Tetragonal YTaSb from first principles

YTaSb was modelled from YHfSb (P4/nmm) by replacing Hf by Ta.

Method
We optimised the atoms and lattice with plane-wave r2SCAN, keeping the symmetry. For comparison we relaxed it with the hybrid HSE06.

Computing times, on virtual CPUs of a shared AMD EPYC server
Method | k-points | One run
r2SCAN | 9×9×5 | 47 s on 1 CPU
r2SCAN+SOC | 9×9×5 | 2 min on 4 CPUs
HSE06 | 7×7×4 | 36 s on 4 CPUs
One run is the wall time to compute the 6-atom cell from scratch, at fixed geometry with those k-points, plus any analysis of its bands, orbitals and charges, which differs between methods.

The plasma energy is the unscreened one, from the bands' slopes on the Fermi surface, which was sampled on a fine grid of its own, and not on the k-mesh. It is not the plasmon's energy, which is shifted by transitions between bands. Among metals that have been measured, Drude fits to optical data mostly come within 10% of such values for simple and noble metals. They are up to about 40% lower for transition metals and their compounds, and lower still for strongly correlated ones. The mean over directions is a root mean square. Spin-orbit coupling can matter with Ta: in tests on metals with 5d elements, it lowered the plasma energy by 5% typically and 17% at most. The resistivity is only the part that phonons cause in a perfect, ordered crystal, by the Boltzmann equation with harmonic phonons and no thermal expansion. In tests, half of 74 compounds measured 1.1 to 2 times r2SCAN's value, or 1.2 to 2.1 times PBEsol's, in part from their defects. A quarter measured more, carbides often several times as much, and a few about a third less than was computed. Spin-orbit coupling is left out, and can matter with Ta: in tests with Ta, W, Re, Ir and Pt, leaving it out put the resistivity 4 to 36% low. The mean over directions is the inverse of the mean conductivity, and is near a polycrystal's value. HSE06 tends to make a metal's bands too wide and its moments too large, so a GGA is often nearer to measurement.

Structure
The crystal is tetragonal (P4/nmm). Its primitive cell in POSCAR format:
YTaSb
1.0
4.13 0 0
0 4.13 0
0 0 8.1492
Y Sb Ta
2 2 2
Direct
0.5 0 0.3587
0 0.5 0.6413
0.5 0 0.7493
0 0.5 0.2507
0 0 0
0.5 0.5 0

Properties
Formation energy (eV/atom): r2SCAN gives −0.666, HSE06 gives −0.719
Volume per atom (Å³): r2SCAN gives 23.17, HSE06 gives 22.97
Resistivity from phonons at 300 K (mean over directions), in μΩ cm: r2SCAN gives 19.6
Drude plasma energy (mean over directions), in eV: r2SCAN gives 3.71

It has no band gap in r2SCAN, and the states at the Fermi level are mainly Y d and Ta d. It has none in HSE06 either.

Stability
At 0 K, r2SCAN finds no imaginary vibration in a supercell of 108 atoms, though the machine-learned potential PET-MAD-S 1.6 finds it unstable against strain.